Relaxed structures: CoNi3Si8

The amount of As in CoNi3Si8 was varied, by putting it in place of one Si atom in cells of 24 and 12 atoms. In each cell the atoms and the lattice relaxed.

CoNi3Si8 (Pm-3m), relaxed in PBE (GPAW):
{"group": "Pm-3m", "cell": {"a": 5.417}, "sites": [["Co", "1a", 0, 0, 0], ["Ni", "3c", 0, 0.5, 0.5], ["Si", "8g", 0.2481, 0.2481, 0.2481]]}

As substituting for Si in CoNi3Si8 (Pm-3m), 6.25% As, relaxed in PBEsol (VASP):
{"group": "R3m", "cell": {"a": 7.62, "c": 18.654}, "sites": [["As", "3a", 0, 0, 0.6245], ["Co", "3a", 0, 0, 0.4981], ["Co", "3a", 0, 0, 0.9994], ["Ni", "9b", 0.001, 0.5005, 0.5002], ["Ni", "9b", 0.0065, 0.5033, 0.0009], ["Si", "3a", 0, 0, 0.124], ["Si", "3a", 0, 0, 0.3762], ["Si", "3a", 0, 0, 0.8758], ["Si", "9b", 0.0023, 0.5011, 0.1252], ["Si", "9b", 0.0024, 0.5012, 0.6253], ["Si", "9b", 0.0027, 0.5013, 0.8732], ["Si", "9b", 0.1707, 0.3413, 0.7093]]}

As substituting for Si in CoNi3Si8 (Pm-3m), 6.25% As, relaxed in LDA (CP2K):
{"group": "R3m", "cell": {"a": 7.55, "c": 18.489}, "sites": [["As", "3a", 0, 0, 0.6246], ["Co", "3a", 0, 0, 0.498], ["Co", "3a", 0, 0, 0.9993], ["Ni", "9b", 0.001, 0.5005, 0.5002], ["Ni", "9b", 0.0067, 0.5034, 0.0009], ["Si", "3a", 0, 0, 0.124], ["Si", "3a", 0, 0, 0.3761], ["Si", "3a", 0, 0, 0.8758], ["Si", "9b", 0.0021, 0.501, 0.1252], ["Si", "9b", 0.0022, 0.5011, 0.6252], ["Si", "9b", 0.0028, 0.5014, 0.8732], ["Si", "9b", 0.1706, 0.3411, 0.7093]]}

As substituting for Si in CoNi3Si8 (Pm-3m), 12.5% As, relaxed in PBEsol (VASP):
{"group": "R3m", "cell": {"a": 7.669, "c": 9.386}, "sites": [["As", "3a", 0, 0, 0.7511], ["Co", "3a", 0, 0, 0.0047], ["Ni", "9b", 0.0072, 0.5036, 0.9983], ["Si", "3a", 0, 0, 0.2477], ["Si", "9b", 0.0024, 0.5012, 0.7496], ["Si", "9b", 0.168, 0.3361, 0.5843]]}

As substituting for Si in CoNi3Si8 (Pm-3m), 12.5% As, relaxed in PBE (GPAW):
{"group": "R3m", "cell": {"a": 7.758, "c": 9.504}, "sites": [["As", "3a", 0, 0, 0.751], ["Co", "3a", 0, 0, 0.0048], ["Ni", "9b", 0.0077, 0.5039, 0.9983], ["Si", "3a", 0, 0, 0.2474], ["Si", "9b", 0.0025, 0.5013, 0.7498], ["Si", "9b", 0.168, 0.336, 0.5842]]}

As substituting for Si in CoNi3Si8 (Pm-3m), 12.5% As, relaxed in r2SCAN (VASP):
{"group": "R3m", "cell": {"a": 7.657, "c": 9.384}, "sites": [["As", "3a", 0, 0, 0.7515], ["Co", "3a", 0, 0, 0.0048], ["Ni", "9b", 0.0069, 0.5035, 0.9981], ["Si", "3a", 0, 0, 0.2477], ["Si", "9b", 0.0021, 0.5011, 0.7498], ["Si", "9b", 0.168, 0.336, 0.5841]]}

As substituting for Si in CoNi3Si8 (Pm-3m), 12.5% As, relaxed in LDA (CP2K):
{"group": "R3m", "cell": {"a": 7.596, "c": 9.31}, "sites": [["As", "3a", 0, 0, 0.7511], ["Co", "3a", 0, 0, 0.0049], ["Ni", "9b", 0.0076, 0.5038, 0.9981], ["Si", "3a", 0, 0, 0.2477], ["Si", "9b", 0.0021, 0.5011, 0.7498], ["Si", "9b", 0.1679, 0.3358, 0.5841]]}
